Relaxed structures: GeSi5

Films of GeSi5 with (11-20) faces were cut to different thicknesses. Hydrogen caps every broken bond. Indices refer to the conventional cell of the ordered crystal (P3m1). On the cubic axes of the simpler crystal in which Si and Ge aren't told apart, (11-20) is of the type {110}. The in-plane lattice was held at the bulk's, and all atoms relaxed.

The (11-20) surface of GeSi5 (P3m1), 7.8 Å film, hydrogen-capped, relaxed in PBEsol (GPAW):
36
Lattice="9.4808 0 0 0 6.7122 0 0 0 21.3478" pbc="T T F"
H 5.219 2.582 6.487
H 5.084 6.333 6.523
H 2.078 0.422 6.582
H 8.183 1.817 6.581
H 1.814 4.05 6.58
H 8.459 4.898 6.581
Si 5.575 5.589 7.741
Si 1.561 1.131 7.812
Si 8.697 1.106 7.811
Si 2.338 3.345 7.809
Ge 4.729 3.361 7.752
Si 7.916 5.603 7.802
Si 5.562 2.241 9.694
Si 7.91 2.24 9.714
Si 1.565 4.479 9.717
Si 8.688 4.472 9.716
Si 2.342 6.709 9.715
Ge 4.749 6.703 9.694
Si 1.565 1.123 11.631
Si 8.688 1.116 11.631
Si 2.342 3.353 11.633
Si 7.91 5.597 11.634
Ge 4.749 3.346 11.654
Si 5.562 5.597 11.653
Si 7.916 2.247 13.546
Si 1.561 4.487 13.536
Si 8.697 4.462 13.537
Si 2.338 6.701 13.539
Ge 4.729 0.005 13.596
Si 5.575 2.233 13.607
H 1.814 0.694 14.768
H 8.459 1.542 14.767
H 5.084 2.977 14.825
H 2.078 3.779 14.766
H 8.183 5.173 14.767
H 5.219 5.938 14.861
